Relaxed structures from a DFT study of Pt on C's site in C (Fd-3m)

They can include metastable forms and reference structures, such as a clean host or a free molecule. Learned potentials proposed many of the starting structures, and made any amorphous part.

A periodic cell (C127Pt, charge +2), relaxed in HSE06:
128
Lattice="7.1195 -7.1195 0 7.1195 0 7.1195 0 -7.1195 7.1195" pbc="T T T"
C 4.867 -3.976 1.344
C 3.141 -2.249 1.344
C 6.497 -5.6 1.519
C 1.508 -0.612 1.501
C 3.992 -4.891 2.229
C 2.226 -3.124 2.229
C 7.578 -8.495 2.266
C 5.743 -6.666 2.268
C 6.68 -7.562 3.132
C 4.867 -5.777 3.144
C 8.454 -5.788 3.131
C 3.114 -4.004 3.115
C 6.663 -3.976 3.143
C 1.34 -2.25 3.141
C 4.895 -2.223 3.114
C 3.141 -0.453 3.14
C 7.565 -10.234 4.005
C 5.783 -8.456 4.008
C 9.346 -8.458 4.015
C 4.003 -6.676 4.006
C 7.564 -6.674 4.015
C 2.226 -4.891 3.995
C 5.779 -4.892 4.017
C 4.004 -3.115 4.005
C 6.677 -9.343 4.896
C 4.898 -7.563 4.896
C 8.456 -7.565 4.901
C 3.141 -5.776 4.87
C 6.675 -5.784 4.901
C 10.234 -5.785 4.897
C 1.34 -3.979 4.869
C 4.895 -4.006 4.896
C 8.456 -4.007 4.897
C 6.663 -2.253 4.866
C 3.114 -2.225 4.894
C 4.867 -0.452 4.866
C 7.578 -11.973 5.744
C 2.265 -6.666 5.747
C 5.783 -10.23 5.783
C 9.346 -10.224 5.781
C 4.009 -8.455 5.783
C 7.563 -8.453 5.787
C 11.112 -8.458 5.781
C 5.786 -6.675 5.787
C 9.342 -6.674 5.786
C 4.015 -4.892 5.782
C 7.565 -4.896 5.787
C 5.779 -3.127 5.782
C 1.508 -5.617 6.509
C 6.497 -0.629 6.491
C 6.68 -11.107 6.676
C 4.898 -9.342 6.675
C 8.456 -9.338 6.674
C 3.133 -7.562 6.676
C 6.677 -7.563 6.676
C 10.229 -7.565 6.674
C 4.902 -5.784 6.674
C 8.455 -5.785 6.676
C 11.999 -5.788 6.677
C 3.141 -3.98 6.666
C 6.675 -4.011 6.674
C 10.234 -4.007 6.675
C 4.867 -2.253 6.666
C 8.455 -2.241 6.678
Pt 7.539 -13.794 7.564
C 5.744 -11.971 7.571
C 9.384 -11.976 7.559
C 4.003 -10.233 7.562
C 7.564 -10.224 7.564
C 11.122 -10.235 7.567
C 2.264 -8.492 7.57
C 5.786 -8.452 7.564
C 9.342 -8.452 7.565
C 12.863 -8.497 7.558
C 4.015 -6.674 7.564
C 7.564 -6.674 7.565
C 11.114 -6.674 7.565
C 5.786 -4.896 7.566
C 9.342 -4.896 7.564
C 7.564 -3.125 7.565
C 8.455 -11.107 8.451
C 6.676 -9.338 8.455
C 10.234 -9.342 8.454
C 4.902 -7.564 8.454
C 8.455 -7.563 8.453
C 11.999 -7.561 8.451
C 3.133 -5.787 8.453
C 6.677 -5.785 8.454
C 10.229 -5.783 8.455
C 4.898 -4.006 8.454
C 8.456 -4.01 8.455
C 6.68 -2.241 8.453
C 11.128 -12.013 9.346
C 5.779 -10.221 9.347
C 9.346 -10.23 9.346
C 12.903 -10.238 9.346
C 4.015 -8.457 9.347
C 7.564 -8.452 9.342
C 11.12 -8.455 9.346
C 5.786 -6.674 9.342
C 9.342 -6.675 9.343
C 7.563 -4.896 9.343
C 9.384 -13.801 9.382
C 7.563 -11.974 9.384
C 10.236 -11.124 10.234
C 8.456 -9.342 10.232
C 12.016 -9.344 10.234
C 6.675 -7.565 10.228
C 10.234 -7.563 10.232
C 4.898 -5.785 10.232
C 8.456 -5.784 10.228
C 6.677 -4.006 10.233
C 11.122 -13.792 11.123
C 9.346 -12.013 11.128
C 12.903 -12.013 11.12
C 7.57 -10.234 11.124
C 11.124 -10.234 11.124
C 5.779 -8.457 11.112
C 9.345 -8.455 11.12
C 7.564 -6.674 11.114
C 12.016 -11.124 12.014
C 10.236 -9.344 12.014
C 8.454 -7.561 11.998
C 6.68 -5.786 11.998
C 12.863 -13.802 12.861
C 11.12 -12.013 12.903
C 9.346 -10.238 12.903
C 7.563 -8.494 12.865

A periodic cell (C127Pt, charge +1, net moment 1 μB), relaxed in HSE06:
128
Lattice="7.1195 -7.1195 0 7.1195 0 7.1195 0 -7.1195 7.1195" pbc="T T T"
C 4.876 -3.984 1.336
C 3.142 -2.256 1.342
C 6.523 -5.637 1.483
C 1.494 -0.668 1.56
C 3.998 -4.893 2.225
C 2.225 -3.129 2.231
C 7.573 -8.518 2.289
C 5.753 -6.667 2.259
C 6.676 -7.569 3.133
C 4.876 -5.783 3.135
C 8.452 -5.791 3.132
C 3.117 -4.007 3.111
C 6.669 -3.982 3.137
C 4.897 -2.224 3.114
C 3.143 -0.452 3.147
C 1.332 -2.263 3.153
C 7.563 -10.234 4.004
C 5.778 -8.455 4.011
C 9.345 -8.461 4.019
C 4.005 -6.673 3.999
C 7.561 -6.677 4.016
C 2.226 -4.887 3.988
C 5.781 -4.893 4.013
C 4.005 -3.114 4.004
C 6.673 -9.342 4.896
C 4.892 -7.563 4.897
C 8.455 -7.565 4.902
C 3.143 -5.777 4.861
C 6.673 -5.785 4.9
C 10.234 -5.786 4.897
C 1.332 -3.965 4.854
C 4.897 -4.004 4.894
C 8.454 -4.007 4.897
C 3.117 -2.222 4.897
C 6.669 -2.247 4.871
C 4.876 -0.445 4.872
C 7.574 -11.949 5.718
C 2.258 -6.65 5.73
C 5.778 -10.227 5.783
C 9.345 -10.219 5.776
C 3.998 -8.452 5.785
C 7.56 -8.452 5.786
C 11.118 -8.455 5.782
C 5.781 -6.674 5.787
C 9.342 -6.674 5.787
C 4.013 -4.889 5.778
C 7.562 -4.897 5.787
C 5.781 -3.123 5.782
C 1.495 -5.56 6.447
C 6.523 -0.591 6.525
C 6.676 -11.106 6.668
C 4.892 -9.34 6.674
C 8.455 -9.337 6.672
C 3.115 -7.557 6.679
C 6.673 -7.563 6.675
C 10.232 -7.564 6.674
C 4.895 -5.784 6.673
C 8.453 -5.785 6.675
C 12.006 -5.787 6.676
C 3.142 -3.973 6.665
C 6.673 -4.01 6.675
C 10.233 -4.007 6.675
C 4.875 -2.245 6.672
C 8.452 -2.241 6.68
C 9.376 -11.963 7.54
Pt 7.654 -13.793 7.563
C 5.754 -11.981 7.57
C 4.005 -10.238 7.564
C 7.561 -10.223 7.561
C 11.125 -10.23 7.563
C 2.256 -8.504 7.586
C 5.781 -8.451 7.563
C 9.342 -8.451 7.563
C 12.873 -8.487 7.557
C 4.003 -6.674 7.564
C 7.561 -6.674 7.564
C 11.118 -6.674 7.564
C 5.781 -4.897 7.564
C 9.341 -4.897 7.564
C 7.561 -3.125 7.567
C 8.452 -11.107 8.447
C 3.115 -5.791 8.448
C 6.673 -9.338 8.453
C 10.233 -9.341 8.452
C 4.895 -7.564 8.454
C 8.453 -7.563 8.452
C 12.006 -7.561 8.451
C 6.673 -5.785 8.452
C 10.232 -5.784 8.453
C 4.892 -4.008 8.453
C 8.455 -4.011 8.455
C 6.676 -2.243 8.459
C 11.117 -12.015 9.342
C 5.781 -10.225 9.345
C 9.342 -10.229 9.342
C 12.897 -10.24 9.345
C 4.013 -8.459 9.349
C 7.562 -8.451 9.341
C 11.12 -8.454 9.343
C 5.781 -6.674 9.341
C 9.341 -6.674 9.34
C 7.56 -4.896 9.341
C 9.377 -13.817 9.397
C 7.558 -11.98 9.377
C 10.23 -11.125 10.232
C 8.453 -9.341 10.23
C 12.012 -9.344 10.234
C 6.673 -7.563 10.227
C 10.234 -7.562 10.23
C 4.891 -5.785 10.23
C 8.455 -5.782 10.225
C 6.673 -4.006 10.231
C 11.125 -13.794 11.128
C 9.342 -12.014 11.128
C 12.897 -12.012 11.116
C 7.566 -10.234 11.123
C 11.119 -10.234 11.123
C 5.781 -8.455 11.114
C 9.342 -8.453 11.118
C 7.561 -6.671 11.111
C 12.012 -11.123 12.013
C 10.23 -9.343 12.014
C 8.453 -7.557 11.995
C 6.676 -5.779 11.994
C 12.872 -13.801 12.868
C 11.12 -12.014 12.903
C 9.342 -10.238 12.904
C 7.558 -8.487 12.869

A periodic cell (C127Pt), relaxed in HSE06:
128
Lattice="7.1195 -7.1195 0 7.1195 0 7.1195 0 -7.1195 7.1195" pbc="T T T"
C 4.886 -3.992 1.33
C 3.142 -2.261 1.343
C 6.559 -5.676 1.447
C 1.465 -0.714 1.612
C 5.766 -6.669 2.249
C 4.005 -4.896 2.222
C 2.225 -3.134 2.236
C 7.569 -8.545 2.317
C 6.673 -7.578 3.137
C 4.886 -5.789 3.127
C 8.451 -5.794 3.135
C 3.121 -4.01 3.108
C 6.674 -3.987 3.132
C 4.899 -2.225 3.114
C 1.326 -2.277 3.167
C 3.144 -0.452 3.154
C 7.562 -10.234 4.004
C 5.772 -8.455 4.015
C 9.345 -8.465 4.025
C 4.009 -6.67 3.994
C 7.557 -6.68 4.017
C 2.226 -4.883 3.983
C 5.783 -4.894 4.01
C 4.006 -3.114 4.004
C 1.326 -3.952 4.84
C 6.669 -9.342 4.897
C 4.885 -7.563 4.899
C 8.454 -7.567 4.904
C 3.144 -5.776 4.854
C 6.671 -5.787 4.901
C 10.235 -5.786 4.899
C 4.9 -4.003 4.893
C 8.452 -4.008 4.898
C 3.121 -2.219 4.9
C 6.674 -2.241 4.876
C 4.886 -0.44 4.881
C 7.57 -11.923 5.69
C 2.247 -6.632 5.713
C 5.772 -10.224 5.784
C 9.344 -10.214 5.772
C 7.558 -8.451 5.787
C 11.125 -8.452 5.785
C 3.986 -8.449 5.789
C 5.776 -6.674 5.787
C 9.342 -6.675 5.788
C 4.011 -4.886 5.775
C 7.56 -4.897 5.788
C 5.783 -3.119 5.783
C 1.466 -5.514 6.395
C 6.559 -0.552 6.561
C 6.674 -11.104 6.66
C 4.885 -9.339 6.675
C 8.454 -9.335 6.671
C 3.097 -7.553 6.684
C 6.669 -7.563 6.675
C 10.235 -7.563 6.675
C 4.888 -5.783 6.673
C 8.453 -5.786 6.676
C 12.014 -5.786 6.675
C 3.142 -3.967 6.665
C 6.671 -4.01 6.677
C 10.234 -4.009 6.676
C 4.886 -2.236 6.677
C 8.45 -2.243 6.684
C 9.364 -11.949 7.522
Pt 7.784 -13.793 7.563
C 5.768 -11.992 7.569
C 4.008 -10.243 7.568
C 7.557 -10.222 7.557
C 11.128 -10.224 7.559
C 2.244 -8.519 7.605
C 5.776 -8.45 7.563
C 12.887 -8.476 7.558
C 9.342 -8.45 7.563
C 3.992 -6.674 7.564
C 7.558 -6.674 7.564
C 11.124 -6.674 7.564
C 5.776 -4.897 7.564
C 9.342 -4.898 7.565
C 7.557 -3.126 7.57
C 8.45 -11.105 8.444
C 3.097 -5.796 8.443
C 6.671 -9.338 8.451
C 10.234 -9.339 8.451
C 4.888 -7.565 8.454
C 8.453 -7.562 8.451
C 12.014 -7.562 8.452
C 6.669 -5.785 8.452
C 10.235 -5.785 8.452
C 4.885 -4.009 8.452
C 8.454 -4.013 8.456
C 6.674 -2.244 8.467
C 11.105 -12.019 9.338
C 5.783 -10.229 9.344
C 9.339 -10.228 9.34
C 12.892 -10.244 9.344
C 7.56 -8.45 9.339
C 11.122 -8.453 9.342
C 5.776 -6.674 9.339
C 9.342 -6.673 9.339
C 7.558 -4.897 9.34
C 9.366 -13.836 9.413
C 7.557 -11.988 9.371
C 4.011 -8.462 9.352
C 10.224 -11.125 10.232
C 8.452 -9.34 10.229
C 12.009 -9.346 10.235
C 6.671 -7.561 10.226
C 10.235 -7.562 10.228
C 4.885 -5.785 10.228
C 8.454 -5.781 10.223
C 6.669 -4.006 10.23
C 11.128 -13.798 11.133
C 9.339 -12.016 11.131
C 12.892 -12.013 11.112
C 7.564 -10.234 11.123
C 11.114 -10.234 11.123
C 5.783 -8.454 11.117
C 9.339 -8.451 11.116
C 7.558 -6.668 11.109
C 12.009 -11.122 12.012
C 10.224 -9.342 12.015
C 8.451 -7.554 11.992
C 6.673 -5.77 11.99
C 12.886 -13.799 12.878
C 11.122 -12.015 12.905
C 9.339 -10.239 12.907
C 7.557 -8.479 12.875

A periodic cell (C127Pt, charge -1, net moment 3 μB), relaxed in HSE06:
128
Lattice="7.1195 -7.1195 0 7.1195 0 7.1195 0 -7.1195 7.1195" pbc="T T T"
C 4.867 -3.976 1.329
C 3.142 -2.251 1.33
C 6.485 -5.598 1.521
C 1.519 -0.63 1.521
C 3.995 -4.89 2.228
C 2.226 -3.122 2.228
C 7.588 -8.494 2.264
C 5.743 -6.652 2.263
C 6.678 -7.562 3.119
C 4.867 -5.79 3.142
C 8.454 -5.786 3.121
C 3.113 -4.005 3.113
C 6.679 -3.977 3.141
C 1.329 -2.252 3.142
C 4.897 -2.222 3.111
C 3.142 -0.44 3.141
C 7.57 -10.234 4.004
C 5.786 -8.453 4.005
C 9.346 -8.458 4.011
C 4.003 -6.67 4.004
C 7.563 -6.674 4.008
C 2.227 -4.89 3.996
C 5.779 -4.891 4.012
C 4.004 -3.114 4.004
C 6.676 -9.344 4.894
C 4.896 -7.564 4.893
C 8.455 -7.565 4.896
C 3.143 -5.789 4.867
C 6.674 -5.783 4.896
C 10.235 -5.785 4.894
C 1.329 -3.976 4.866
C 4.897 -4.007 4.896
C 8.455 -4.005 4.894
C 6.679 -2.252 4.866
C 3.113 -2.223 4.895
C 4.867 -0.439 4.865
C 7.588 -11.974 5.743
C 2.263 -6.65 5.743
C 5.786 -10.232 5.785
C 9.346 -10.226 5.779
C 4.006 -8.453 5.785
C 7.563 -8.453 5.785
C 11.114 -8.458 5.779
C 5.784 -6.674 5.784
C 9.342 -6.674 5.785
C 4.011 -4.891 5.781
C 7.563 -4.895 5.785
C 5.779 -3.122 5.78
C 1.519 -5.598 6.487
C 6.485 -0.631 6.486
C 6.678 -11.118 6.676
C 4.895 -9.344 6.674
C 8.456 -9.341 6.673
C 3.122 -7.563 6.675
C 6.675 -7.564 6.674
C 10.232 -7.565 6.673
C 4.898 -5.784 6.674
C 8.455 -5.784 6.674
C 12.008 -5.786 6.675
C 3.142 -3.977 6.678
C 6.674 -4.006 6.673
C 10.235 -4.004 6.675
C 4.867 -2.252 6.679
C 8.454 -2.231 6.676
C 9.383 -11.974 7.54
C 12.862 -8.493 7.542
Pt 7.563 -13.793 7.563
C 5.743 -11.975 7.585
C 4.003 -10.234 7.568
C 7.563 -10.23 7.564
C 11.123 -10.234 7.559
C 2.263 -8.494 7.587
C 5.784 -8.454 7.563
C 9.342 -8.453 7.564
C 4.007 -6.674 7.564
C 7.563 -6.674 7.563
C 11.118 -6.674 7.564
C 5.784 -4.895 7.564
C 9.342 -4.895 7.564
C 7.563 -3.118 7.563
C 8.454 -11.117 8.451
C 6.674 -9.342 8.454
C 10.235 -9.344 8.452
C 4.898 -7.564 8.453
C 8.455 -7.564 8.453
C 12.007 -7.562 8.452
C 3.121 -5.786 8.452
C 6.675 -5.784 8.454
C 10.232 -5.783 8.454
C 4.896 -4.004 8.454
C 8.456 -4.007 8.454
C 6.678 -2.23 8.451
C 11.125 -12.015 9.342
C 5.779 -10.226 9.347
C 9.341 -10.231 9.341
C 12.906 -10.236 9.342
C 4.011 -8.457 9.346
C 7.563 -8.453 9.342
C 11.12 -8.452 9.342
C 5.784 -6.674 9.343
C 9.342 -6.674 9.342
C 7.563 -4.895 9.342
C 9.383 -13.818 9.384
C 7.542 -11.974 9.383
C 10.234 -11.124 10.233
C 8.454 -9.344 10.233
C 12.016 -9.343 10.232
C 6.674 -7.565 10.231
C 10.235 -7.563 10.233
C 4.896 -5.784 10.234
C 8.455 -5.783 10.231
C 6.676 -4.004 10.233
C 11.122 -13.798 11.123
C 9.341 -12.016 11.126
C 12.906 -12.015 11.122
C 7.562 -10.234 11.123
C 11.123 -10.233 11.123
C 5.779 -8.457 11.115
C 9.342 -8.452 11.121
C 7.563 -6.674 11.119
C 12.016 -11.125 12.014
C 10.233 -9.343 12.014
C 8.454 -7.562 12.006
C 6.678 -5.786 12.008
C 12.862 -13.815 12.864
C 11.12 -12.015 12.905
C 9.341 -10.236 12.905
C 7.542 -8.494 12.863

A periodic cell (C127Pt, charge -2, net moment 2 μB), relaxed in HSE06:
128
Lattice="7.1195 -7.1195 0 7.1195 0 7.1195 0 -7.1195 7.1195" pbc="T T T"
C 4.874 -3.983 1.326
C 3.142 -2.257 1.33
C 6.507 -5.627 1.494
C 1.513 -0.688 1.581
C 3.998 -4.893 2.225
C 2.224 -3.127 2.23
C 7.583 -8.511 2.282
C 5.755 -6.652 2.254
C 6.676 -7.568 3.122
C 4.874 -5.793 3.136
C 8.453 -5.788 3.123
C 3.114 -4.008 3.11
C 6.68 -3.981 3.137
C 4.897 -2.222 3.112
C 3.143 -0.44 3.147
C 1.323 -2.264 3.154
C 7.569 -10.234 4.004
C 5.782 -8.452 4.009
C 9.343 -8.46 4.017
C 4.006 -6.668 3.998
C 7.561 -6.676 4.008
C 2.224 -4.888 3.991
C 5.78 -4.892 4.01
C 4.002 -3.114 4.004
C 6.674 -9.343 4.895
C 4.891 -7.564 4.895
C 8.453 -7.564 4.899
C 3.143 -5.788 4.86
C 6.673 -5.785 4.897
C 10.236 -5.785 4.896
C 1.323 -3.964 4.853
C 4.897 -4.006 4.896
C 8.455 -4.005 4.895
C 3.114 -2.22 4.898
C 6.68 -2.248 4.87
C 4.874 -0.436 4.872
C 7.583 -11.957 5.725
C 2.252 -6.639 5.734
C 5.782 -10.23 5.786
C 9.343 -10.221 5.777
C 7.561 -8.452 5.786
C 11.118 -8.455 5.782
C 3.998 -8.449 5.788
C 5.78 -6.673 5.785
C 9.342 -6.675 5.786
C 4.009 -4.89 5.779
C 7.561 -4.895 5.785
C 5.78 -3.121 5.781
C 1.513 -5.541 6.426
C 6.507 -0.601 6.513
C 6.676 -11.117 6.67
C 4.891 -9.343 6.673
C 8.453 -9.339 6.673
C 3.107 -7.56 6.677
C 6.671 -7.563 6.674
C 10.233 -7.563 6.674
C 4.892 -5.784 6.674
C 8.454 -5.784 6.674
C 12.015 -5.787 6.676
C 3.142 -3.971 6.678
C 6.673 -4.007 6.675
C 10.236 -4.006 6.675
C 4.874 -2.246 6.682
C 8.453 -2.232 6.678
C 9.372 -11.966 7.528
C 12.874 -8.483 7.541
Pt 7.683 -13.793 7.563
C 5.755 -11.985 7.586
C 4.006 -10.239 7.569
C 7.561 -10.23 7.561
C 11.125 -10.228 7.558
C 2.252 -8.502 7.599
C 5.78 -8.453 7.564
C 9.342 -8.452 7.563
C 3.996 -6.674 7.564
C 7.561 -6.674 7.564
C 11.123 -6.674 7.564
C 5.78 -4.896 7.563
C 9.342 -4.896 7.564
C 7.561 -3.118 7.566
C 8.453 -11.116 8.449
C 3.107 -5.788 8.45
C 6.673 -9.341 8.453
C 10.236 -9.342 8.452
C 4.892 -7.564 8.453
C 8.454 -7.564 8.453
C 12.015 -7.561 8.451
C 6.671 -5.785 8.453
C 10.233 -5.785 8.453
C 4.891 -4.005 8.454
C 8.453 -4.009 8.454
C 6.676 -2.231 8.457
C 11.118 -12.018 9.339
C 5.78 -10.227 9.346
C 9.34 -10.231 9.339
C 12.902 -10.238 9.341
C 4.009 -8.458 9.348
C 7.561 -8.453 9.342
C 11.124 -8.45 9.34
C 5.78 -6.675 9.342
C 9.342 -6.674 9.341
C 7.561 -4.896 9.341
C 9.372 -13.829 9.393
C 7.541 -11.982 9.376
C 10.231 -11.125 10.232
C 8.455 -9.343 10.232
C 12.014 -9.343 10.233
C 6.673 -7.563 10.231
C 10.236 -7.563 10.231
C 4.891 -5.784 10.232
C 8.453 -5.784 10.228
C 6.674 -4.005 10.232
C 11.125 -13.799 11.129
C 9.34 -12.018 11.126
C 12.902 -12.016 11.119
C 7.562 -10.234 11.123
C 11.12 -10.234 11.123
C 5.78 -8.456 11.117
C 9.34 -8.45 11.12
C 7.561 -6.672 11.119
C 12.014 -11.124 12.013
C 10.231 -9.342 12.015
C 8.453 -7.56 12.004
C 6.676 -5.78 12.005
C 12.874 -13.815 12.873
C 11.124 -12.017 12.907
C 9.34 -10.236 12.907
C 7.541 -8.485 12.871

A periodic cell (C127Pt, charge -4), relaxed in HSE06:
128
Lattice="7.1195 -7.1195 0 7.1195 0 7.1195 0 -7.1195 7.1195" pbc="T T T"
C 4.866 -3.977 1.324
C 3.142 -2.252 1.322
C 6.465 -5.594 1.528
C 1.543 -0.664 1.556
C 3.994 -4.893 2.226
C 2.223 -3.121 2.227
C 7.592 -8.482 2.252
C 5.752 -6.643 2.25
C 6.678 -7.56 3.107
C 4.865 -5.795 3.142
C 8.455 -5.783 3.114
C 3.109 -4.008 3.11
C 6.685 -3.978 3.138
C 1.324 -2.254 3.144
C 4.897 -2.221 3.11
C 3.143 -0.432 3.142
C 7.578 -10.234 4.004
C 9.343 -8.456 4.01
C 5.789 -8.45 4.004
C 4.003 -6.669 4
C 7.563 -6.673 4
C 2.223 -4.892 3.998
C 5.778 -4.892 4.009
C 4.001 -3.114 4.004
C 6.677 -9.345 4.893
C 4.895 -7.565 4.892
C 8.453 -7.562 4.895
C 3.143 -5.796 4.866
C 6.675 -5.785 4.893
C 10.238 -5.785 4.894
C 1.324 -3.974 4.864
C 4.897 -4.008 4.897
C 8.459 -4.002 4.891
C 6.684 -2.25 4.869
C 3.109 -2.221 4.898
C 4.865 -0.434 4.866
C 7.592 -11.986 5.755
C 5.79 -10.235 5.788
C 9.343 -10.228 5.781
C 7.564 -8.453 5.785
C 11.114 -8.455 5.782
C 4.006 -8.448 5.79
C 5.782 -6.673 5.783
C 9.342 -6.674 5.783
C 2.25 -6.643 5.752
C 4.007 -4.892 5.781
C 7.564 -4.894 5.783
C 5.779 -3.12 5.781
C 1.543 -5.564 6.451
C 6.466 -0.634 6.481
C 6.678 -11.131 6.678
C 4.895 -9.346 6.672
C 8.452 -9.343 6.676
C 3.112 -7.564 6.674
C 6.673 -7.564 6.673
C 10.232 -7.563 6.674
C 4.894 -5.785 6.674
C 8.455 -5.782 6.672
C 12.014 -5.786 6.675
C 3.142 -3.976 6.686
C 6.675 -4.004 6.674
C 10.238 -4.005 6.674
C 4.866 -2.252 6.684
C 8.456 -2.225 6.672
C 9.371 -11.981 7.532
C 12.871 -8.481 7.532
Pt 7.608 -13.793 7.564
C 5.751 -11.987 7.596
C 4.003 -10.237 7.568
C 7.563 -10.237 7.565
C 11.122 -10.23 7.56
C 2.252 -8.486 7.595
C 5.782 -8.455 7.565
C 9.342 -8.454 7.564
C 3.998 -6.674 7.564
C 7.562 -6.674 7.564
C 11.123 -6.674 7.564
C 5.782 -4.893 7.563
C 9.342 -4.894 7.563
C 7.563 -3.111 7.562
C 6.678 -2.218 8.449
C 8.456 -11.123 8.455
C 6.675 -9.344 8.453
C 10.238 -9.343 8.454
C 4.894 -7.563 8.453
C 8.455 -7.566 8.456
C 12.014 -7.562 8.452
C 3.112 -5.784 8.453
C 6.673 -5.784 8.454
C 10.232 -5.785 8.453
C 4.895 -4.002 8.455
C 8.452 -4.005 8.451
C 11.125 -12.02 9.338
C 5.779 -10.228 9.346
C 9.338 -10.234 9.338
C 12.909 -10.233 9.339
C 4.007 -8.456 9.346
C 7.564 -8.454 9.344
C 11.125 -8.448 9.338
C 5.782 -6.675 9.345
C 9.342 -6.674 9.344
C 7.564 -4.895 9.342
C 9.369 -13.825 9.375
C 7.53 -11.986 9.372
C 10.235 -11.124 10.233
C 8.459 -9.345 10.236
C 12.018 -9.342 10.232
C 6.675 -7.563 10.234
C 10.237 -7.563 10.234
C 4.895 -5.783 10.236
C 8.453 -5.786 10.232
C 6.677 -4.003 10.234
C 11.122 -13.799 11.127
C 9.338 -12.02 11.123
C 12.909 -12.018 11.124
C 7.57 -10.234 11.123
C 11.125 -10.234 11.123
C 5.778 -8.456 11.118
C 9.338 -8.448 11.124
C 7.563 -6.676 11.127
C 12.018 -11.125 12.015
C 10.236 -9.343 12.014
C 8.455 -7.565 12.013
C 6.678 -5.788 12.02
C 12.871 -13.824 12.877
C 11.125 -12.02 12.909
C 9.338 -10.233 12.909
C 7.529 -8.482 12.875

A periodic cell (C127Pt, charge -3, net moment 1 μB), relaxed in HSE06:
128
Lattice="7.1195 -7.1195 0 7.1195 0 7.1195 0 -7.1195 7.1195" pbc="T T T"
C 4.867 -3.979 1.324
C 3.146 -2.257 1.325
C 6.469 -5.627 1.498
C 1.554 -0.675 1.571
C 3.993 -4.892 2.226
C 2.224 -3.122 2.228
C 7.593 -8.489 2.261
C 5.743 -6.651 2.253
C 6.679 -7.563 3.11
C 4.865 -5.794 3.14
C 8.454 -5.79 3.112
C 3.11 -4.008 3.11
C 6.678 -3.985 3.133
C 1.324 -2.258 3.147
C 4.897 -2.222 3.112
C 3.148 -0.436 3.148
C 7.574 -10.234 4.004
C 5.789 -8.451 4.003
C 9.344 -8.457 4.012
C 4.006 -6.671 3.998
C 7.563 -6.675 4.002
C 2.224 -4.891 3.995
C 5.777 -4.894 4.009
C 4.001 -3.114 4.004
C 6.676 -9.344 4.894
C 4.896 -7.568 4.892
C 8.453 -7.563 4.896
C 3.148 -5.792 4.86
C 6.674 -5.785 4.893
C 10.232 -5.784 4.892
C 1.325 -3.97 4.86
C 4.897 -4.006 4.896
C 8.455 -4.003 4.893
C 3.11 -2.221 4.897
C 6.678 -2.244 4.874
C 4.865 -0.434 4.867
C 7.594 -11.978 5.747
C 2.265 -6.641 5.743
C 5.789 -10.236 5.787
C 9.343 -10.225 5.78
C 7.563 -8.453 5.785
C 11.112 -8.456 5.782
C 4.005 -8.449 5.789
C 5.782 -6.674 5.782
C 9.339 -6.673 5.784
C 4.011 -4.892 5.781
C 7.561 -4.894 5.783
C 5.777 -3.12 5.783
C 1.555 -5.553 6.437
C 6.469 -0.602 6.51
C 6.679 -11.13 6.675
C 4.897 -9.346 6.67
C 8.452 -9.342 6.675
C 3.117 -7.563 6.674
C 6.673 -7.565 6.673
C 10.229 -7.563 6.674
C 4.897 -5.785 6.674
C 8.453 -5.783 6.673
C 12.005 -5.785 6.674
C 3.147 -3.971 6.682
C 6.674 -4.003 6.674
C 10.232 -4.002 6.673
C 4.867 -2.249 6.684
C 8.454 -2.221 6.679
C 9.384 -11.975 7.529
C 12.863 -8.481 7.539
Pt 7.637 -13.794 7.564
C 5.744 -11.987 7.588
C 4.006 -10.239 7.566
C 7.563 -10.237 7.563
C 11.125 -10.228 7.561
C 2.264 -8.493 7.598
C 5.782 -8.455 7.564
C 9.34 -8.454 7.564
C 4.002 -6.674 7.564
C 7.561 -6.674 7.564
C 11.117 -6.674 7.563
C 5.782 -4.893 7.563
C 9.34 -4.893 7.563
C 7.562 -3.111 7.564
C 8.454 -11.128 8.448
C 6.674 -9.345 8.452
C 10.232 -9.346 8.454
C 4.897 -7.563 8.453
C 8.453 -7.566 8.454
C 12.005 -7.563 8.453
C 3.117 -5.784 8.453
C 6.673 -5.783 8.454
C 10.229 -5.785 8.453
C 4.897 -4.002 8.457
C 8.452 -4.006 8.453
C 6.679 -2.219 8.453
C 11.125 -12.018 9.338
C 5.778 -10.228 9.344
C 9.335 -10.238 9.339
C 12.908 -10.231 9.341
C 4.011 -8.457 9.346
C 7.561 -8.455 9.344
C 11.118 -8.451 9.341
C 5.783 -6.674 9.344
C 9.34 -6.675 9.344
C 7.563 -4.895 9.342
C 9.384 -13.827 9.384
C 7.532 -11.993 9.366
C 10.233 -11.125 10.232
C 8.455 -9.345 10.234
C 12.014 -9.343 10.233
C 6.674 -7.563 10.234
C 10.232 -7.565 10.235
C 4.897 -5.781 10.235
C 8.453 -5.785 10.231
C 6.676 -4.004 10.233
C 11.126 -13.796 11.129
C 9.335 -12.018 11.121
C 12.908 -12.016 11.124
C 7.56 -10.233 11.123
C 11.121 -10.235 11.123
C 5.778 -8.454 11.118
C 9.335 -8.45 11.127
C 7.562 -6.673 11.126
C 12.015 -11.125 12.014
C 10.233 -9.342 12.014
C 8.454 -7.558 12.015
C 6.679 -5.785 12.018
C 12.862 -13.817 12.874
C 11.118 -12.016 12.905
C 9.336 -10.23 12.907
C 7.532 -8.474 12.881
